Relaxed structures: CdTe

In CdTe, every Te atom was replaced by S or Se. Each began in the structure of CdTe, and the atoms and the lattice relaxed within its symmetry.

CdTe (R-3m), relaxed in HSE06+D3 (VASP):
{"group": "R-3m", "cell": {"a": 4.642, "c": 21.186}, "sites": [["Cd", "6c", 0, 0, 0.1166], ["Te", "6c", 0, 0, 0.2591]]}

CdTe (R-3m), relaxed in PBEsol+D3 (SIESTA):
{"group": "R-3m", "cell": {"a": 4.566, "c": 19.864}, "sites": [["Cd", "6c", 0, 0, 0.1163], ["Te", "6c", 0, 0, 0.2671]]}

CdS (R-3m), relaxed in HSE06+D3 (VASP):
{"group": "R-3m", "cell": {"a": 4.281, "c": 19.178}, "sites": [["Cd", "6c", 0, 0, 0.1049], ["S", "6c", 0, 0, 0.2501]]}

CdS (R-3m), relaxed in rev-vdW-DF2 (VASP):
{"group": "R-3m", "cell": {"a": 4.301, "c": 18.551}, "sites": [["Cd", "6c", 0, 0, 0.1043], ["S", "6c", 0, 0, 0.2549]]}

CdS (R-3m), relaxed in r2SCAN+D3(BJ) (VASP):
{"group": "R-3m", "cell": {"a": 4.285, "c": 18.461}, "sites": [["Cd", "6c", 0, 0, 0.1031], ["S", "6c", 0, 0, 0.2534]]}

CdS (R-3m), relaxed in PBEsol+D3 (SIESTA) (doubtful: it relaxed to a cell whose proportions differ from the given one's by over 8%):
{"group": "R-3m", "cell": {"a": 4.235, "c": 17.497}, "sites": [["Cd", "6c", 0, 0, 0.1028], ["S", "6c", 0, 0, 0.2601]]}

CdSe (R-3m), relaxed in HSE06+D3 (VASP):
{"group": "R-3m", "cell": {"a": 4.422, "c": 19.752}, "sites": [["Cd", "6c", 0, 0, 0.1104], ["Se", "6c", 0, 0, 0.2554]]}

CdSe (R-3m), relaxed in rev-vdW-DF2 (VASP):
{"group": "R-3m", "cell": {"a": 4.428, "c": 19.344}, "sites": [["Cd", "6c", 0, 0, 0.1115], ["Se", "6c", 0, 0, 0.2606]]}

CdSe (R-3m), relaxed in r2SCAN+D3(BJ) (VASP):
{"group": "R-3m", "cell": {"a": 4.42, "c": 19.31}, "sites": [["Cd", "6c", 0, 0, 0.1099], ["Se", "6c", 0, 0, 0.258]]}

CdSe (R-3m), relaxed in PBEsol+D3 (SIESTA):
{"group": "R-3m", "cell": {"a": 4.368, "c": 18.229}, "sites": [["Cd", "6c", 0, 0, 0.1091], ["Se", "6c", 0, 0, 0.2653]]}

CdSe (R-3m), held on the lattice of CdTe, relaxed in HSE06+D3 (VASP):
{"group": "R-3m", "cell": {"a": 4.641, "c": 21.186}, "sites": [["Cd", "6c", 0, 0, 0.1114], ["Se", "6c", 0, 0, 0.2441]]}

CdSe (R-3m), held on the lattice of CdTe, relaxed in rev-vdW-DF2 (VASP):
{"group": "R-3m", "cell": {"a": 4.639, "c": 20.982}, "sites": [["Cd", "6c", 0, 0, 0.1123], ["Se", "6c", 0, 0, 0.2476]]}

CdSe (R-3m), held on the lattice of CdTe, relaxed in r2SCAN+D3(BJ) (VASP):
{"group": "R-3m", "cell": {"a": 4.631, "c": 21.142}, "sites": [["Cd", "6c", 0, 0, 0.1119], ["Se", "6c", 0, 0, 0.2451]]}

CdSe (R-3m), held on the lattice of CdTe, relaxed in PBEsol+D3 (SIESTA):
{"group": "R-3m", "cell": {"a": 4.565, "c": 19.864}, "sites": [["Cd", "6c", 0, 0, 0.1103], ["Se", "6c", 0, 0, 0.2527]]}
